Relaxed structures: MgZn7O8

In MgZn7O8, one Zn atom in 21 (site 1 of 4) was replaced by Al, Ni or Cd. All runs used one cell of 48 atoms, in which the atoms and the lattice relaxed.

MgZn7O8 (C2/m), relaxed in r2SCAN:
{"group": "C2/m", "cell": {"a": 9.988, "b": 3.014, "c": 10.434, "beta": 100.03}, "sites": [["Mg", "2d", 0, 0.5, 0.5], ["O", "4i", 0.1223, 0, 0.4389], ["O", "4i", 0.1247, 0.5, 0.6856], ["O", "4i", 0.1249, 0.5, 0.1879], ["O", "4i", 0.1251, 0, 0.9374], ["Zn", "2b", 0, 0.5, 0], ["Zn", "4i", 0.0008, 0, 0.7501], ["Zn", "4i", 0.2483, 0.5, 0.3755], ["Zn", "4i", 0.2494, 0.5, 0.8739]]}

Al substituting for Zn (site 1 of 4) in MgZn7O8 (C2/m), 1 in 21, relaxed in r2SCAN:
48
Lattice="-4.9994 -4.5206 -0.0119 -4.9994 4.5206 -0.0119 1.7936 0 -10.3146" pbc="T T T"
Zn -3.209 -3.016 -10.324
Zn -3.209 3.016 -10.324
O -4.592 -1.501 -9.716
O 0.426 0 -9.669
O -4.592 1.501 -9.716
Zn -0.927 -1.503 -9.022
Zn -5.905 0 -8.985
Zn -0.927 1.503 -9.022
O -2.284 -3.02 -8.401
O -2.306 0 -8.384
O -2.284 3.02 -8.401
Zn -3.66 -1.516 -7.748
Zn 1.337 0 -7.733
Zn -3.66 1.516 -7.748
O -5.016 -3.022 -7.052
O -4.989 0 -7.07
O -5.016 3.022 -7.052
Zn -6.391 -1.505 -6.453
Zn -1.406 0 -6.469
Zn -6.391 1.505 -6.453
O -2.748 -1.505 -5.752
O -7.757 0 -5.806
O -2.748 1.505 -5.752
Mg -4.094 -3.014 -5.165
Mg -4.102 0 -5.159
Mg -4.094 3.014 -5.165
O -5.442 -1.51 -4.526
O -5.442 1.51 -4.526
O -0.333 0 -4.376
Zn -1.804 -1.503 -3.883
Zn -6.799 0 -3.899
Zn -1.804 1.503 -3.883
O -3.185 0 -3.261
O -3.289 -3.127 -3.201
O -3.289 3.127 -3.201
Zn -4.547 -1.496 -2.587
Al 0.45 0 -2.598
Zn -4.547 1.496 -2.587
O -5.823 -3.129 -2.038
O -5.935 0 -1.95
O -5.823 3.129 -2.038
Zn -7.293 -1.496 -1.308
Zn -2.286 0 -1.301
Zn -7.293 1.496 -1.308
O -8.757 0 -0.866
O -3.626 -1.514 -0.681
O -3.626 1.514 -0.681
Zn -4.996 0 -0.014

Al substituting for Zn (site 1 of 4) in MgZn7O8 (C2/m), 1 in 21, relaxed in PBEsol:
48
Lattice="-4.997 -4.5214 -0.0107 -4.997 4.5214 -0.0107 1.795 0 -10.3082" pbc="T T T"
Zn -3.205 -3.015 -10.316
Zn -3.205 3.015 -10.316
O -4.589 -1.501 -9.711
O 0.426 0 -9.664
O -4.589 1.501 -9.711
Zn -0.924 -1.503 -9.013
Zn -5.903 0 -8.984
Zn -0.924 1.503 -9.013
O -2.284 -3.021 -8.397
O -2.307 0 -8.38
O -2.284 3.021 -8.397
Zn -3.659 -1.515 -7.746
Zn 1.337 0 -7.732
Zn -3.659 1.515 -7.746
O -5.016 -3.022 -7.052
O -4.986 0 -7.07
O -5.016 3.022 -7.052
Zn -6.39 -1.505 -6.45
Zn -1.407 0 -6.464
Zn -6.39 1.505 -6.45
O -7.749 0 -5.804
O -2.742 -1.504 -5.75
O -2.742 1.504 -5.75
Mg -4.09 -3.013 -5.162
Mg -4.1 0 -5.155
Mg -4.09 3.013 -5.162
O -5.44 -1.51 -4.519
O -5.44 1.51 -4.519
O -0.332 0 -4.373
Zn -1.799 -1.504 -3.88
Zn -6.792 0 -3.894
Zn -1.799 1.504 -3.88
O -3.179 0 -3.254
O -3.282 -3.126 -3.193
O -3.282 3.126 -3.193
Zn -4.542 -1.496 -2.581
Al 0.451 0 -2.59
Zn -4.542 1.496 -2.581
O -5.821 -3.127 -2.03
O -5.821 3.127 -2.03
O -5.929 0 -1.944
Zn -7.287 -1.498 -1.307
Zn -2.285 0 -1.298
Zn -7.287 1.498 -1.307
O -8.751 0 -0.852
O -3.624 -1.515 -0.677
O -3.624 1.515 -0.677
Zn -4.993 0 -0.012

Al substituting for Zn (site 1 of 4) in MgZn7O8 (C2/m), 1 in 21, relaxed in r2SCAN+rVV10:
48
Lattice="-4.9851 -4.5082 -0.0104 -4.9851 4.5082 -0.0104 1.7915 0 -10.281" pbc="T T T"
Zn -3.196 -3.006 -10.288
Zn -3.196 3.006 -10.288
O -4.575 -1.497 -9.682
O -4.575 1.497 -9.682
O 0.428 0 -9.638
Zn -0.922 -1.498 -8.99
Zn -5.89 0 -8.964
Zn -0.922 1.498 -8.99
O -2.276 -3.012 -8.373
O -2.296 0 -8.354
O -2.276 3.012 -8.373
Zn -3.648 -1.51 -7.722
Zn 1.335 0 -7.709
Zn -3.648 1.51 -7.722
O -5.001 -3.014 -7.028
O -4.975 0 -7.047
O -5.001 3.014 -7.028
Zn -6.372 -1.5 -6.433
Zn -1.399 0 -6.442
Zn -6.372 1.5 -6.433
O -7.735 0 -5.785
O -2.74 -1.501 -5.734
O -2.74 1.501 -5.734
Mg -4.082 -3.005 -5.148
Mg -4.09 0 -5.142
Mg -4.082 3.005 -5.148
O -5.425 -1.506 -4.51
O -5.425 1.506 -4.51
O -0.333 0 -4.363
Zn -1.801 -1.502 -3.869
Zn -6.777 0 -3.885
Zn -1.801 1.502 -3.869
O -3.277 -3.117 -3.19
O -3.174 0 -3.249
O -3.277 3.117 -3.19
Zn -4.532 -1.491 -2.577
Al 0.45 0 -2.588
Zn -4.532 1.491 -2.577
O -5.806 -3.119 -2.026
O -5.806 3.119 -2.026
O -5.916 0 -1.942
Zn -7.267 -1.495 -1.303
Zn -2.279 0 -1.294
Zn -7.267 1.495 -1.303
O -8.727 0 -0.855
O -3.615 -1.51 -0.676
O -3.615 1.51 -0.676
Zn -4.98 0 -0.01

Ni substituting for Zn (site 1 of 4) in MgZn7O8 (C2/m), 1 in 21, spin-polarized, relaxed in r2SCAN:
48
Lattice="-4.9897 -4.5162 -0.0001 -4.9897 4.5162 -0.0001 1.8143 0 -10.2644" pbc="T T T"
O -4.54 -1.505 -9.627
O 0.451 0 -9.619
O -4.54 1.505 -9.627
Zn -0.904 -1.505 -8.972
Zn -5.894 0 -8.973
Zn -0.904 1.505 -8.972
O -2.269 -3.012 -8.339
O -2.272 0 -8.334
O -2.269 3.012 -8.339
Zn -3.638 -1.507 -7.699
Zn 1.353 0 -7.698
Zn -3.638 1.507 -7.699
O -4.99 -3.012 -7.033
O -4.988 0 -7.038
O -4.99 3.012 -7.033
Zn -6.369 -1.505 -6.408
Zn -1.379 0 -6.408
Zn -6.369 1.505 -6.408
O -2.749 -1.506 -5.754
O -7.74 0 -5.76
O -2.749 1.506 -5.754
Mg -4.082 -3.014 -5.123
Mg -4.083 0 -5.13
Mg -4.082 3.014 -5.123
O -5.416 -1.505 -4.503
O -0.416 0 -4.49
O -5.416 1.505 -4.503
Zn -1.79 -1.501 -3.851
Zn -6.79 0 -3.851
Zn -1.79 1.501 -3.851
O -3.184 -3.024 -3.218
O -3.175 0 -3.228
O -3.184 3.024 -3.218
Zn -4.528 -1.51 -2.565
Ni -9.518 0 -2.572
Zn -4.528 1.51 -2.565
O -5.884 -3.024 -1.938
O -5.895 0 -1.927
O -5.884 3.024 -1.938
Zn -7.268 -1.501 -1.299
Zn -2.265 0 -1.298
Zn -7.268 1.501 -1.299
O -8.63 0 -0.662
O -3.625 -1.505 -0.644
O -3.625 1.505 -0.644
Zn -4.99 -3.014 -0.009
Zn -4.988 0 -0.002
Zn -4.99 3.014 -0.009

Ni substituting for Zn (site 1 of 4) in MgZn7O8 (C2/m), 1 in 21, spin-polarized, relaxed in PBEsol:
48
Lattice="-4.9866 -4.5154 -0.0006 -4.9866 4.5154 -0.0006 1.8122 0 -10.2575" pbc="T T T"
O -4.539 -1.504 -9.625
O 0.449 0 -9.613
O -4.539 1.504 -9.625
Zn -0.904 -1.505 -8.966
Zn -5.892 0 -8.967
Zn -0.904 1.505 -8.966
O -2.271 -3.011 -8.336
O -2.275 0 -8.328
O -2.271 3.011 -8.336
Zn -3.638 -1.507 -7.697
Zn 1.35 0 -7.696
Zn -3.638 1.507 -7.697
O -4.991 -3.011 -7.031
O -4.988 0 -7.038
O -4.991 3.011 -7.031
Zn -6.369 -1.505 -6.404
Zn -1.383 0 -6.406
Zn -6.369 1.505 -6.404
O -2.745 -1.506 -5.751
O -7.733 0 -5.759
O -2.745 1.506 -5.751
Mg -4.08 -3.015 -5.116
Mg -4.082 0 -5.126
Mg -4.08 3.015 -5.116
O -5.416 -1.505 -4.498
O -0.417 0 -4.482
O -5.416 1.505 -4.498
Zn -1.784 -1.499 -3.847
Zn -6.784 0 -3.846
Zn -1.784 1.499 -3.847
O -3.182 -3.026 -3.21
O -3.172 0 -3.222
O -3.182 3.026 -3.21
Zn -4.524 -1.512 -2.56
Ni -9.511 0 -2.571
Zn -4.524 1.512 -2.56
O -5.875 -3.027 -1.939
O -5.889 0 -1.925
O -5.875 3.027 -1.939
Zn -7.266 -1.499 -1.3
Zn -2.261 0 -1.299
Zn -7.266 1.499 -1.3
O -8.628 0 -0.666
O -3.62 -1.504 -0.642
O -3.62 1.504 -0.642
Zn -4.987 -3.015 -0.013
Zn -4.985 0 -0.003
Zn -4.987 3.015 -0.013

Ni substituting for Zn (site 1 of 4) in MgZn7O8 (C2/m), 1 in 21, spin-polarized, relaxed in r2SCAN+rVV10:
48
Lattice="-4.975 -4.5029 0 -4.975 4.5029 0 1.8092 0 -10.234" pbc="T T T"
O -4.526 -1.5 -9.599
O 0.45 0 -9.591
O -4.526 1.5 -9.599
Zn -0.901 -1.501 -8.945
Zn -5.877 0 -8.947
Zn -0.901 1.501 -8.945
O -2.263 -3.003 -8.315
O -2.266 0 -8.309
O -2.263 3.003 -8.315
Zn -3.627 -1.503 -7.676
Zn 1.349 0 -7.676
Zn -3.627 1.503 -7.676
O -4.976 -3.003 -7.012
O -4.973 0 -7.017
O -4.976 3.003 -7.012
Zn -6.35 -1.501 -6.389
Zn -1.375 0 -6.389
Zn -6.35 1.501 -6.389
O -2.741 -1.501 -5.737
O -7.717 0 -5.743
O -2.741 1.501 -5.737
Mg -4.07 -3.005 -5.108
Mg -4.072 0 -5.114
Mg -4.07 3.005 -5.108
O -5.4 -1.501 -4.49
O -0.414 0 -4.476
O -5.4 1.501 -4.49
Zn -1.785 -1.497 -3.84
Zn -6.77 0 -3.839
Zn -1.785 1.497 -3.84
O -3.175 -3.015 -3.208
O -3.166 0 -3.218
O -3.175 3.015 -3.208
Zn -4.514 -1.506 -2.557
Ni -9.49 0 -2.564
Zn -4.514 1.506 -2.557
O -5.866 -3.015 -1.932
O -5.877 0 -1.921
O -5.866 3.015 -1.932
Zn -7.246 -1.497 -1.294
Zn -2.258 0 -1.294
Zn -7.246 1.497 -1.294
O -8.604 0 -0.659
O -3.613 -1.5 -0.641
O -3.613 1.5 -0.641
Zn -4.975 -3.005 -0.009
Zn -4.973 0 -0.002
Zn -4.975 3.005 -0.009

Ni substituting for Zn (site 1 of 4) in MgZn7O8 (C2/m), 1 in 21, spin-polarized, relaxed in HSE06:
48
Lattice="-4.9964 -4.5217 -0.0003 -4.9964 4.5217 -0.0003 1.8162 0 -10.2792" pbc="T T T"
O -4.546 -1.507 -9.64
O 0.452 0 -9.632
O -4.546 1.507 -9.64
Zn -0.906 -1.507 -8.985
Zn -5.903 0 -8.986
Zn -0.906 1.507 -8.985
O -2.271 -3.015 -8.35
O -2.271 3.015 -8.35
O -2.274 0 -8.346
Zn -3.642 -1.508 -7.708
Zn 1.355 0 -7.707
Zn -3.642 1.508 -7.708
O -4.996 -3.015 -7.042
O -4.993 0 -7.047
O -4.996 3.015 -7.042
Zn -6.376 -1.507 -6.416
Zn -1.379 0 -6.415
Zn -6.376 1.507 -6.416
O -2.752 -1.507 -5.762
O -7.75 0 -5.768
O -2.752 1.507 -5.762
Mg -4.088 -3.018 -5.131
Mg -4.089 0 -5.137
Mg -4.088 3.018 -5.131
O -5.424 -1.507 -4.51
O -0.415 0 -4.495
O -5.424 1.507 -4.51
Zn -1.796 -1.504 -3.858
Zn -6.801 0 -3.858
Zn -1.796 1.504 -3.858
O -3.191 -3.028 -3.224
O -3.181 0 -3.234
O -3.191 3.028 -3.224
Zn -4.535 -1.512 -2.572
Ni -9.532 0 -2.578
Zn -4.535 1.512 -2.572
O -5.893 -3.029 -1.942
O -5.904 0 -1.931
O -5.893 3.029 -1.942
Zn -7.277 -1.504 -1.301
Zn -2.269 0 -1.3
Zn -7.277 1.504 -1.301
O -8.643 0 -0.666
O -3.63 -1.507 -0.646
O -3.63 1.507 -0.646
Zn -4.997 -3.018 -0.009
Zn -4.995 0 -0.002
Zn -4.997 3.018 -0.009

Cd substituting for Zn (site 1 of 4) in MgZn7O8 (C2/m), 1 in 21, relaxed in r2SCAN:
48
Lattice="-5.0178 -4.5442 0.0012 -5.0178 4.5442 0.0012 1.8271 0 -10.3353" pbc="T T T"
Zn -3.194 -3.015 -10.296
Zn -3.198 0 -10.327
Zn -3.194 3.015 -10.296
O -4.546 -1.515 -9.658
O 0.464 0 -9.699
O -4.546 1.515 -9.658
Zn -0.904 -1.519 -9.029
Zn -5.911 0 -8.987
Zn -0.904 1.519 -9.029
O -2.281 -3.027 -8.377
O -2.268 0 -8.408
O -2.281 3.027 -8.377
Zn 1.363 0 -7.753
Zn -3.653 -1.513 -7.749
Zn -3.653 1.513 -7.749
O -5.013 -3.027 -7.104
O -5.024 0 -7.075
O -5.013 3.027 -7.104
Zn -6.403 -1.519 -6.455
Zn -1.394 0 -6.491
Zn -6.403 1.519 -6.455
O -2.775 -1.513 -5.828
O -7.787 0 -5.796
O -2.775 1.513 -5.828
Mg -4.103 -3.018 -5.203
Mg -4.099 0 -5.176
Mg -4.103 3.018 -5.203
O -0.479 0 -4.637
O -5.433 -1.517 -4.543
O -5.433 1.517 -4.543
Zn -1.815 -1.516 -3.905
Zn -6.806 0 -3.895
Zn -1.815 1.516 -3.905
O -3.138 -2.957 -3.304
O -3.138 2.957 -3.304
O -3.19 0 -3.246
Zn -4.554 -1.496 -2.584
Cd -9.573 0 -2.568
Zn -4.554 1.496 -2.584
O -5.993 -2.955 -1.888
O -5.932 0 -1.949
O -5.993 2.955 -1.888
Zn -7.294 -1.512 -1.271
Zn -2.31 0 -1.288
Zn -7.294 1.512 -1.271
O -3.663 -1.519 -0.641
O -3.663 1.519 -0.641
O -8.595 0 -0.529

Cd substituting for Zn (site 1 of 4) in MgZn7O8 (C2/m), 1 in 21, relaxed in PBEsol:
48
Lattice="-5.013 -4.5421 0.0015 -5.013 4.5421 0.0015 1.8261 0 -10.327" pbc="T T T"
Zn -3.191 -3.014 -10.288
Zn -3.196 0 -10.32
Zn -3.191 3.014 -10.288
O -4.543 -1.515 -9.651
O 0.462 0 -9.695
O -4.543 1.515 -9.651
Zn -0.905 -1.519 -9.023
Zn -5.905 0 -8.975
Zn -0.905 1.519 -9.023
O -2.281 -3.026 -8.369
O -2.268 0 -8.402
O -2.281 3.026 -8.369
Zn 1.36 0 -7.751
Zn -3.65 -1.512 -7.747
Zn -3.65 1.512 -7.747
O -5.012 -3.026 -7.1
O -5.022 0 -7.068
O -5.012 3.026 -7.1
Zn -1.398 0 -6.488
Zn -6.401 -1.519 -6.448
Zn -6.401 1.519 -6.448
O -2.77 -1.512 -5.825
O -7.776 0 -5.79
O -2.77 1.512 -5.825
Mg -4.099 -3.017 -5.198
Mg -4.093 0 -5.17
Mg -4.099 3.017 -5.198
O -0.48 0 -4.631
O -5.428 -1.517 -4.537
O -5.428 1.517 -4.537
Zn -1.805 -1.514 -3.9
Zn -6.794 0 -3.89
Zn -1.805 1.514 -3.9
O -3.132 -2.956 -3.298
O -3.132 2.956 -3.298
O -3.18 0 -3.241
Zn -4.548 -1.496 -2.578
Cd -9.562 0 -2.562
Zn -4.548 1.496 -2.578
O -5.983 -2.953 -1.886
O -5.925 0 -1.948
O -5.983 2.953 -1.886
Zn -7.289 -1.51 -1.272
Zn -2.307 0 -1.289
Zn -7.289 1.51 -1.272
O -3.66 -1.519 -0.639
O -3.66 1.519 -0.639
O -8.584 0 -0.526

Cd substituting for Zn (site 1 of 4) in MgZn7O8 (C2/m), 1 in 21, relaxed in r2SCAN+rVV10:
48
Lattice="-5.0035 -4.529 0.0012 -5.0035 4.529 0.0012 1.822 0 -10.3022" pbc="T T T"
Zn -3.185 -3.005 -10.264
Zn -3.191 0 -10.295
Zn -3.185 3.005 -10.264
O 0.462 0 -9.668
O -4.534 -1.51 -9.627
O -4.534 1.51 -9.627
Zn -0.904 -1.514 -9.002
Zn -5.894 0 -8.956
Zn -0.904 1.514 -9.002
O -2.263 0 -8.381
O -2.275 -3.017 -8.349
O -2.275 3.017 -8.349
Zn -3.642 -1.508 -7.726
Zn 1.359 0 -7.729
Zn -3.642 1.508 -7.726
O -5 -3.017 -7.082
O -5.01 0 -7.051
O -5 3.017 -7.082
Zn -1.392 0 -6.471
Zn -6.386 -1.514 -6.432
Zn -6.386 1.514 -6.432
O -2.765 -1.507 -5.81
O -7.763 0 -5.777
O -2.765 1.507 -5.81
Mg -4.091 -3.008 -5.186
Mg -4.086 0 -5.158
Mg -4.091 3.008 -5.186
O -0.476 0 -4.621
O -5.417 -1.512 -4.526
O -5.417 1.512 -4.526
Zn -1.805 -1.509 -3.892
Zn -6.785 0 -3.882
Zn -1.805 1.509 -3.892
O -3.128 -2.949 -3.292
O -3.128 2.949 -3.292
O -3.176 0 -3.236
Zn -4.541 -1.492 -2.576
Cd -9.545 0 -2.558
Zn -4.541 1.492 -2.576
O -5.974 -2.945 -1.882
O -5.917 0 -1.943
O -5.974 2.945 -1.882
Zn -7.276 -1.505 -1.267
Zn -2.302 0 -1.285
Zn -7.276 1.505 -1.267
O -3.655 -1.514 -0.641
O -3.655 1.514 -0.641
O -8.575 0 -0.526

Cd substituting for Zn (site 1 of 4) in MgZn7O8 (C2/m), 1 in 21, relaxed in HSE06:
48
Lattice="-5.0234 -4.5483 0.0009 -5.0234 4.5483 0.0009 1.8286 0 -10.3452" pbc="T T T"
Zn -3.198 -3.018 -10.305
Zn -3.201 0 -10.336
Zn -3.198 3.018 -10.305
O -4.551 -1.516 -9.666
O 0.464 0 -9.706
O -4.551 1.516 -9.666
Zn -0.906 -1.52 -9.037
Zn -5.92 0 -8.999
Zn -0.906 1.52 -9.037
O -2.282 -3.028 -8.384
O -2.27 0 -8.413
O -2.282 3.028 -8.384
Zn -3.657 -1.514 -7.755
Zn 1.364 0 -7.758
Zn -3.657 1.514 -7.755
O -5.018 -3.028 -7.11
O -5.029 0 -7.082
O -5.018 3.028 -7.11
Zn -6.409 -1.52 -6.46
Zn -1.394 0 -6.494
Zn -6.409 1.52 -6.46
O -2.778 -1.514 -5.833
O -7.796 0 -5.801
O -2.778 1.514 -5.833
Mg -4.108 -3.02 -5.209
Mg -4.104 0 -5.183
Mg -4.108 3.02 -5.209
O -0.478 0 -4.637
O -5.439 -1.519 -4.549
O -5.439 1.519 -4.549
Zn -1.82 -1.519 -3.91
Zn -6.813 0 -3.901
Zn -1.82 1.519 -3.91
O -3.147 -2.965 -3.307
O -3.194 0 -3.252
O -3.147 2.965 -3.307
Zn -4.56 -1.497 -2.589
Cd -9.584 0 -2.574
Zn -4.56 1.497 -2.589
O -5.941 0 -1.95
O -5.996 -2.962 -1.892
O -5.996 2.962 -1.892
Zn -7.301 -1.515 -1.273
Zn -2.313 0 -1.289
Zn -7.301 1.515 -1.273
O -3.668 -1.52 -0.643
O -3.668 1.52 -0.643
O -8.608 0 -0.537
